Crystal record: Ta2Hf3Si (P63/mmc)

This crystal was built from Ta2V3Si (P63/mmc) by replacing V by Hf.

GPAW relaxed the cell in PBEsol, with GPAW's PBE PAW data sets, plane waves to 550 eV, Gaussian smearing of 0.1 eV. A copy was also relaxed with the machine-learned potential PET-OMat-S.

Computing times, on virtual CPUs of a shared server
Method | k-points | One run
PBEsol (GPAW) | 8×8×4 | 2.9 min on 8 CPUs
MS2 (VASP) | 8×8×4 | not given
PET-OMat-S | n/a | under 1 s on 1 CPU
One run is the wall time to compute the 12-atom cell from scratch, at fixed geometry with those k-points, plus any analysis of its bands, orbitals and charges, which differs between methods.

The cell's proportions changed by 34% as it relaxed. A machine-learned potential finds that this structure, once disturbed, distorts and gains at least 174 meV per atom. The density of states is a broadened average over interpolated bands, and can be 20% or more from the value at the Fermi level itself.

data_Ta2Hf3Si
_symmetry_space_group_name_H-M 'P63/mmc'
_symmetry_Int_Tables_number 194
_cell_length_a 5.958
_cell_length_b 5.958
_cell_length_c 7.615
_cell_angle_alpha 90
_cell_angle_beta 90
_cell_angle_gamma 120
loop_
_atom_site_label
_atom_site_fract_x
_atom_site_fract_y
_atom_site_fract_z
Si1 0 0 0
Hf1 0.172 0.3441 0.25
Ta1 0.6667 0.3333 0.0843

Method | Formation energy (eV/atom) | Volume per atom (Å³) | Bulk modulus (GPa) | Density of states within 0.4 eV of E_F (states/eV per atom)
PBEsol | 0.054 | 19.51 | n/a | 0.82
PET-OMat-S | 0.049 | 20.13 | 133 | n/a

It has no band gap in PBEsol, and the states at the Fermi level are mainly Hf d and Ta d.

At 0 K, PET-OMat-S finds it unstable, with imaginary vibration at the zone centre (down to 99i cm⁻¹). In PBEsol it is unstable against its elements.